Relaxed structures: InGaAl2O6

One point defect at a time was put into InGaAl2O6: O vacancy (3-fold site); Al vacancy (site 2 of 2); O interstitial. The perfect cell has 40 atoms. Its lattice was held, and the atoms relaxed.

InGaAl2O6 (R3), relaxed in PBEsol (VASP):
{"group": "R3", "cell": {"a": 5.008, "c": 13.562}, "sites": [["Al", "3a", 0, 0, 0.3479], ["Al", "3a", 0, 0, 0.6531], ["Ga", "3a", 0, 0, 0.1399], ["In", "3a", 0, 0, 0.8659], ["O", "9b", 0.0216, 0.6244, 0.9206], ["O", "9b", 0.0225, 0.3531, 0.4104]]}

A neutral O vacancy (3-fold site) in InGaAl2O6 (R3), 40-atom cell, relaxed in PBEsol (VASP):
39
Lattice="5.008 2.8914 -4.5208 0 5.7827 4.5208 5.008 -2.8914 4.5208" pbc="T T T"
Ga 4.992 2.863 -2.647
O 5.887 1.668 -1.108
O 3.547 2.717 -1.049
O 5.521 4.25 -0.926
Al 7.525 1.417 -0.218
Al 5.039 5.889 -0.23
Al 2.476 1.469 -0.135
Al 5.052 2.76 0.139
O 6.73 0.086 1.031
O 6.709 2.784 1.042
O 4.187 7.126 1.037
O 1.716 0.106 1.109
O 9.074 1.448 1.056
O 4.071 1.497 1.096
O 1.695 2.787 1.069
O 6.518 5.791 1.057
Ga 2.795 4.336 1.578
Ga 4.984 -0.001 1.919
Ga 7.498 4.363 1.89
In 7.504 1.443 2.676
In 4.916 5.729 2.669
In 2.453 1.492 2.754
O 6.053 4.149 3.409
O 8.113 5.671 3.428
O 5.877 -1.158 3.457
O 3.527 -0.162 3.457
O 5.586 1.345 3.46
O 8.398 3.138 3.477
O 3.405 3.154 3.5
O 1.065 4.179 3.473
O 3.072 5.756 3.56
Al 5.012 2.885 4.342
Al 4.994 0.006 4.726
Al 7.488 4.341 4.699
Al 2.514 4.362 4.677
O 6.57 2.911 5.539
O 4.228 1.515 5.586
O 4.218 4.243 5.584
In 5.078 2.874 7.19

A neutral Al vacancy (site 2 of 2) in InGaAl2O6 (R3), 40-atom cell, spin-polarized, relaxed in PBEsol (VASP):
{"group": "R3", "cell": {"a": 10.016, "c": 13.562}, "sites": [["Al", "3a", 0, 0, 0.6526], ["Al", "9b", 0.0045, 0.5088, 0.6508], ["Al", "9b", 0.1621, 0.3335, 0.6783], ["Ga", "3a", 0, 0, 0.8588], ["Ga", "9b", 0.1679, 0.3406, 0.2003], ["In", "3a", 0, 0, 0.1624], ["In", "9b", 0.0014, 0.5045, 0.1317], ["O", "9b", 0.0022, 0.6927, 0.0733], ["O", "9b", 0.0107, 0.1896, 0.0783], ["O", "9b", 0.0119, 0.3393, 0.5915], ["O", "9b", 0.0178, 0.843, 0.587], ["O", "9b", 0.0186, 0.1555, 0.7447], ["O", "9b", 0.1593, 0.6693, 0.9175], ["O", "9b", 0.1688, 0.4563, 0.0858], ["O", "9b", 0.1695, 0.6811, 0.5872]]}

A neutral O interstitial in InGaAl2O6 (R3), 40-atom cell, relaxed in PBEsol (VASP):
41
Lattice="5.008 2.8914 -4.5208 0 5.7827 4.5208 5.008 -2.8914 4.5208" pbc="T T T"
Ga 5.073 2.734 -2.552
O 5.869 1.682 -1.075
O 3.588 2.742 -1.116
O 5.637 4.217 -1.018
Al 7.481 1.417 -0.259
Al 2.522 1.497 -0.194
Al 5.011 5.775 -0.183
Al 5.026 2.911 0.226
O 9.093 0.881 0.672
O 6.727 0.106 1.03
O 4.069 1.488 1.038
O 6.75 2.774 1.042
O 1.792 2.88 0.986
O 6.571 5.807 1.035
O 1.746 0.111 1.071
O 4.244 4.409 1.054
O 4.214 7.044 1.071
O 9.301 2.115 1.453
Ga 5.005 0.029 1.872
Ga 7.55 4.35 1.865
Ga 2.5 4.387 1.906
In 2.518 1.485 2.693
In 7.501 1.471 2.714
In 4.993 5.716 2.696
O 8.025 5.655 3.35
O 5.926 -1.074 3.429
O 5.558 1.452 3.407
O 3.377 3.221 3.441
O 1.024 4.185 3.448
O 3.561 -0.162 3.474
O 8.38 3.178 3.493
O 6.053 4.151 3.46
O 3.057 5.725 3.455
Al 4.987 2.968 4.365
Al 5.087 0.189 4.667
Al 7.512 4.334 4.725
Al 2.486 4.366 4.72
O 4.259 1.669 5.55
O 6.561 2.95 5.601
O 4.198 4.298 5.57
In 5.007 2.964 7.276
